Computed properties of Pb3Zn3S2Se4 (P4mm)

This crystal was derived from Pb3Cd3S2Se4 (P4mm; itself made from PbSe by substitution) by replacing Cd by Zn.

How was it computed?
The geometry is from r2SCAN (VASP, 450 eV cutoff) under symmetry constraints. Values from PBE (VASP) and the machine-learned potential PET-MAD-S 1.6 follow a separate relaxation.

Computing times, on virtual CPUs of a shared server
Method | k-points | One run
r2SCAN (VASP) | 7×7×2 | 3.6 min on 4 CPUs
PBE (VASP) | 7×7×2 | 4.1 min on 1 CPU
PET-MAD-S 1.6 | n/a | under 1 s on 1 CPU
One run is the wall time to compute the 12-atom cell from scratch, at fixed geometry with those k-points, plus any analysis of its bands, orbitals and charges, which differs between methods.

A machine-learned potential finds that this structure, once disturbed, distorts and gains at least 114 meV per atom. The density of states is a broadened average over interpolated bands, and can be 20% or more from the value at the Fermi level itself. The orbitals' densities at the program's own Fermi level add up to more than the r2SCAN density of states. Two such values in three are over 10% too low, and some by half. The formation energy's elemental references include the S8 molecule.

What does the calculation predict?
Property | r2SCAN | PBE | PET-MAD-S 1.6
Formation energy (eV/atom) | −0.505 | −0.389 | −0.526
Volume per atom (Å³) | 24.45 | 25.04 | 24.49
Density of states within 0.4 eV of E_F (states/eV per atom) | 0.10 | 0.13 | n/a

It has no band gap in r2SCAN.

What is known of its stability?
At 0 K, PET-MAD-S 1.6 finds it unstable, with imaginary vibration at the zone centre (down to 160i cm⁻¹).

Where are the atoms?
The crystal is tetragonal (P4mm). Its primitive cell in extended XYZ format, in Å:
12
Lattice="0 -2.9234 2.9234 0 2.9234 2.9234 -17.1615 0 0" pbc="T T T"
S -3.192 0 0
S -14.423 0 0
Se -5.717 0 2.923
Se -8.122 0 0
Se -12.043 0 2.923
Se -16.901 0 2.923
Zn -16.688 0 0
Zn -5.555 0 0
Zn -14.47 0 2.923
Pb -2.883 0 2.923
Pb -8.52 0 2.923
Pb -11.616 0 0